Relaxed structures: TiNb6Ga

In TiNb6Ga, every Nb atom was replaced by V, Mo or W. Each began in the structure of TiNb6Ga, and the atoms and the lattice relaxed within its symmetry.

TiNb6Ga (Amm2), relaxed in optB88-vdW (VASP):
{"group": "Amm2", "cell": {"a": 3.392, "b": 9.136, "c": 9.156}, "sites": [["Ga", "2b", 0.5, 0, 0.2485], ["Nb", "2a", 0, 0, 0.5024], ["Nb", "2b", 0.5, 0, 0.7548], ["Nb", "4d", 0, 0.2477, 0.7511], ["Nb", "4e", 0.5, 0.2497, 0.0025], ["Ti", "2a", 0, 0, 0.9993]]}

TiNb6Ga (Amm2), relaxed in r2SCAN+SOC (our DFT code):
{"group": "Amm2", "cell": {"a": 3.386, "b": 9.086, "c": 9.125}, "sites": [["Ga", "2b", 0.5, 0, 0.2494], ["Nb", "2a", 0, 0, 0.5019], ["Nb", "2b", 0.5, 0, 0.7548], ["Nb", "4d", 0, 0.2473, 0.7506], ["Nb", "4e", 0.5, 0.2493, 0.5021], ["Ti", "2a", 0, 0, 0.0006]]}

TiV6Ga (Amm2), relaxed in PBEsol (our DFT code):
{"group": "Amm2", "cell": {"a": 3.038, "b": 8.351, "c": 8.522}, "sites": [["Ga", "2b", 0.5, 0, 0.2591], ["Ti", "2a", 0, 0, 0.9964], ["V", "2a", 0, 0, 0.5097], ["V", "2b", 0.5, 0, 0.7505], ["V", "4d", 0, 0.2385, 0.7499], ["V", "4e", 0.5, 0.2394, 0.4984]]}

TiV6Ga (Amm2), relaxed in r2SCAN+SOC (our DFT code):
{"group": "Amm2", "cell": {"a": 3.067, "b": 8.391, "c": 8.605}, "sites": [["Ga", "2b", 0.5, 0, 0.2587], ["Ti", "2a", 0, 0, 0.9971], ["V", "2a", 0, 0, 0.508], ["V", "2b", 0.5, 0, 0.7513], ["V", "4d", 0, 0.2381, 0.7498], ["V", "4e", 0.5, 0.2384, 0.4987]]}

TiMo6Ga (Amm2), relaxed in PBEsol (our DFT code):
{"group": "Amm2", "cell": {"a": 3.152, "b": 8.82, "c": 8.773}, "sites": [["Ga", "2b", 0.5, 0, 0.2512], ["Mo", "2a", 0, 0, 0.5053], ["Mo", "2b", 0.5, 0, 0.7498], ["Mo", "4d", 0, 0.2471, 0.7545], ["Mo", "4e", 0.5, 0.2479, 0.5003], ["Ti", "2a", 0, 0, 0.9963]]}

TiMo6Ga (Amm2), relaxed in r2SCAN+SOC (our DFT code):
{"group": "Amm2", "cell": {"a": 3.176, "b": 8.876, "c": 8.838}, "sites": [["Ga", "2b", 0.5, 0, 0.2519], ["Mo", "2a", 0, 0, 0.5056], ["Mo", "2b", 0.5, 0, 0.7495], ["Mo", "4d", 0, 0.2471, 0.7544], ["Mo", "4e", 0.5, 0.247, 0.5], ["Ti", "2a", 0, 0, 0.9966]]}

TiW6Ga (Amm2), relaxed in PBEsol (our DFT code):
{"group": "Amm2", "cell": {"a": 3.171, "b": 8.883, "c": 8.83}, "sites": [["Ga", "2b", 0.5, 0, 0.2511], ["Ti", "2a", 0, 0, 0.9981], ["W", "2a", 0, 0, 0.5048], ["W", "2b", 0.5, 0, 0.7509], ["W", "4d", 0, 0.2484, 0.753], ["W", "4e", 0.5, 0.2477, 0.5006]]}

TiW6Ga (Amm2), relaxed in optB88-vdW (VASP):
{"group": "Amm2", "cell": {"a": 3.197, "b": 8.948, "c": 8.9}, "sites": [["Ga", "2b", 0.5, 0, 0.251], ["Ti", "2a", 0, 0, 0.9982], ["W", "2a", 0, 0, 0.5052], ["W", "2b", 0.5, 0, 0.7506], ["W", "4d", 0, 0.248, 0.7532], ["W", "4e", 0.5, 0.2476, 0.5004]]}

TiW6Ga (Amm2), relaxed in r2SCAN+SOC (our DFT code):
{"group": "Amm2", "cell": {"a": 3.189, "b": 8.924, "c": 8.877}, "sites": [["Ga", "2b", 0.5, 0, 0.2525], ["Ti", "2a", 0, 0, 0.9989], ["W", "2a", 0, 0, 0.5049], ["W", "2b", 0.5, 0, 0.7505], ["W", "4d", 0, 0.2487, 0.7525], ["W", "4e", 0.5, 0.2471, 0.5002]]}

TiV6Ga (Amm2), held on the lattice of TiNb6Ga, relaxed in r2SCAN (our DFT code):
{"group": "Amm2", "cell": {"a": 3.386, "b": 9.086, "c": 9.125}, "sites": [["Ga", "2b", 0.5, 0, 0.262], ["Ti", "2a", 0, 0, 0.9935], ["V", "2a", 0, 0, 0.5124], ["V", "2b", 0.5, 0, 0.7488], ["V", "4d", 0, 0.2297, 0.7381], ["V", "4e", 0.5, 0.2349, 0.5096]]}

TiV6Ga (Amm2), held on the lattice of TiNb6Ga, relaxed in PBEsol (our DFT code):
{"group": "Amm2", "cell": {"a": 3.345, "b": 9.033, "c": 9.034}, "sites": [["Ga", "2b", 0.5, 0, 0.263], ["Ti", "2a", 0, 0, 0.9926], ["V", "2a", 0, 0, 0.5159], ["V", "2b", 0.5, 0, 0.747], ["V", "4d", 0, 0.2317, 0.7381], ["V", "4e", 0.5, 0.2381, 0.5088]]}

TiV6Ga (Amm2), held on the lattice of TiNb6Ga, relaxed in r2SCAN+SOC (our DFT code):
{"group": "Amm2", "cell": {"a": 3.386, "b": 9.087, "c": 9.125}, "sites": [["Ga", "2b", 0.5, 0, 0.262], ["Ti", "2a", 0, 0, 0.9935], ["V", "2a", 0, 0, 0.5126], ["V", "2b", 0.5, 0, 0.7487], ["V", "4d", 0, 0.2298, 0.7381], ["V", "4e", 0.5, 0.235, 0.5096]]}
